Relaxed structures: YSc2Rh3

One point defect at a time was put into YSc2Rh3: Sc-on-Y antisite; Rh-on-Y antisite; Rh vacancy (13-fold site). The perfect cell has 24 atoms. Its lattice was held, and the atoms relaxed.

YSc2Rh3 (P4/mmm), relaxed in PBEsol:
{"group": "P4/mmm", "cell": {"a": 3.242, "c": 9.829}, "sites": [["Rh", "1d", 0.5, 0.5, 0.5], ["Rh", "2h", 0.5, 0.5, 0.1833], ["Sc", "2g", 0, 0, 0.3395], ["Y", "1a", 0, 0, 0]]}

YSc2Rh3 (P4/mmm), relaxed in r2SCAN+SOC:
{"group": "P4/mmm", "cell": {"a": 3.27, "c": 9.904}, "sites": [["Rh", "1d", 0.5, 0.5, 0.5], ["Rh", "2h", 0.5, 0.5, 0.1835], ["Sc", "2g", 0, 0, 0.3395], ["Y", "1a", 0, 0, 0]]}

A neutral Sc-on-Y antisite in YSc2Rh3 (P4/mmm), 24-atom cell, relaxed in r2SCAN:
{"group": "I4/mmm", "cell": {"a": 6.54, "c": 19.808}, "sites": [["Rh", "8f", 0.25, 0.25, 0.25], ["Rh", "16m", 0.2459, 0.2459, 0.0897], ["Sc", "2a", 0, 0, 0], ["Sc", "4e", 0, 0, 0.1682], ["Sc", "4e", 0, 0, 0.3306], ["Sc", "8g", 0, 0.5, 0.1692], ["Y", "2b", 0, 0, 0.5], ["Y", "4c", 0, 0.5, 0]]}

A neutral Sc-on-Y antisite in YSc2Rh3 (P4/mmm), 24-atom cell, relaxed in PBEsol:
{"group": "I4/mmm", "cell": {"a": 6.483, "c": 19.659}, "sites": [["Rh", "8f", 0.25, 0.25, 0.25], ["Rh", "16m", 0.2459, 0.2459, 0.0896], ["Sc", "2a", 0, 0, 0], ["Sc", "4e", 0, 0, 0.1684], ["Sc", "4e", 0, 0, 0.3306], ["Sc", "8g", 0, 0.5, 0.1692], ["Y", "2b", 0, 0, 0.5], ["Y", "4c", 0, 0.5, 0]]}

A neutral Sc-on-Y antisite in YSc2Rh3 (P4/mmm), 24-atom cell, relaxed in r2SCAN+SOC:
{"group": "I4/mmm", "cell": {"a": 6.541, "c": 19.808}, "sites": [["Rh", "8f", 0.25, 0.25, 0.25], ["Rh", "16m", 0.2459, 0.2459, 0.0897], ["Sc", "2a", 0, 0, 0], ["Sc", "4e", 0, 0, 0.1683], ["Sc", "4e", 0, 0, 0.3306], ["Sc", "8g", 0, 0.5, 0.1692], ["Y", "2b", 0, 0, 0.5], ["Y", "4c", 0, 0.5, 0]]}

A neutral Rh-on-Y antisite in YSc2Rh3 (P4/mmm), 24-atom cell, relaxed in r2SCAN:
{"group": "I4/mmm", "cell": {"a": 6.54, "c": 19.808}, "sites": [["Rh", "2a", 0, 0, 0], ["Rh", "8f", 0.25, 0.25, 0.25], ["Rh", "16m", 0.2474, 0.2474, 0.0915], ["Sc", "4e", 0, 0, 0.1619], ["Sc", "4e", 0, 0, 0.3285], ["Sc", "8g", 0, 0.5, 0.1693], ["Y", "2b", 0, 0, 0.5], ["Y", "4c", 0, 0.5, 0]]}

A neutral Rh-on-Y antisite in YSc2Rh3 (P4/mmm), 24-atom cell, relaxed in PBEsol:
{"group": "I4/mmm", "cell": {"a": 6.483, "c": 19.659}, "sites": [["Rh", "2a", 0, 0, 0], ["Rh", "8f", 0.25, 0.25, 0.25], ["Rh", "16m", 0.2473, 0.2473, 0.0913], ["Sc", "4e", 0, 0, 0.1623], ["Sc", "4e", 0, 0, 0.3287], ["Sc", "8g", 0, 0.5, 0.1691], ["Y", "2b", 0, 0, 0.5], ["Y", "4c", 0, 0.5, 0]]}

A neutral Rh-on-Y antisite in YSc2Rh3 (P4/mmm), 24-atom cell, relaxed in r2SCAN+SOC:
{"group": "I4/mmm", "cell": {"a": 6.541, "c": 19.808}, "sites": [["Rh", "2a", 0, 0, 0], ["Rh", "8f", 0.25, 0.25, 0.25], ["Rh", "16m", 0.2473, 0.2473, 0.0914], ["Sc", "4e", 0, 0, 0.1621], ["Sc", "4e", 0, 0, 0.3286], ["Sc", "8g", 0, 0.5, 0.1692], ["Y", "2b", 0, 0, 0.5], ["Y", "4c", 0, 0.5, 0]]}

A neutral Rh vacancy (13-fold site) in YSc2Rh3 (P4/mmm), 24-atom cell, relaxed in r2SCAN:
{"group": "I4mm", "cell": {"a": 6.54, "c": 19.808}, "sites": [["Rh", "2a", 0, 0, 0.1579], ["Rh", "2a", 0, 0, 0.5009], ["Rh", "2a", 0, 0, 0.6611], ["Rh", "2a", 0, 0, 0.8415], ["Rh", "2a", 0, 0, 0.9982], ["Rh", "4b", 0, 0.5, 0.1583], ["Rh", "4b", 0, 0.5, 0.3414], ["Rh", "4b", 0, 0.5, 0.4994], ["Sc", "8c", 0.2494, 0.2494, 0.4196], ["Sc", "8c", 0.25, 0.25, 0.0804], ["Y", "8c", 0.2488, 0.2488, 0.2501]]}

A neutral Rh vacancy (13-fold site) in YSc2Rh3 (P4/mmm), 24-atom cell, relaxed in PBEsol:
{"group": "I4mm", "cell": {"a": 6.483, "c": 19.659}, "sites": [["Rh", "2a", 0, 0, 0.1577], ["Rh", "2a", 0, 0, 0.5012], ["Rh", "2a", 0, 0, 0.6613], ["Rh", "2a", 0, 0, 0.8413], ["Rh", "2a", 0, 0, 0.998], ["Rh", "4b", 0, 0.5, 0.1585], ["Rh", "4b", 0, 0.5, 0.3413], ["Rh", "4b", 0, 0.5, 0.4994], ["Sc", "8c", 0.249, 0.249, 0.4194], ["Sc", "8c", 0.25, 0.25, 0.0804], ["Y", "8c", 0.2486, 0.2486, 0.2502]]}

A neutral Rh vacancy (13-fold site) in YSc2Rh3 (P4/mmm), 24-atom cell, relaxed in r2SCAN+SOC:
{"group": "I4mm", "cell": {"a": 6.541, "c": 19.808}, "sites": [["Rh", "2a", 0, 0, 0.1578], ["Rh", "2a", 0, 0, 0.5009], ["Rh", "2a", 0, 0, 0.6611], ["Rh", "2a", 0, 0, 0.8415], ["Rh", "2a", 0, 0, 0.9982], ["Rh", "4b", 0, 0.5, 0.1584], ["Rh", "4b", 0, 0.5, 0.3414], ["Rh", "4b", 0, 0.5, 0.4993], ["Sc", "8c", 0.2494, 0.2494, 0.4196], ["Sc", "8c", 0.2499, 0.2499, 0.0804], ["Y", "8c", 0.2488, 0.2488, 0.2501]]}
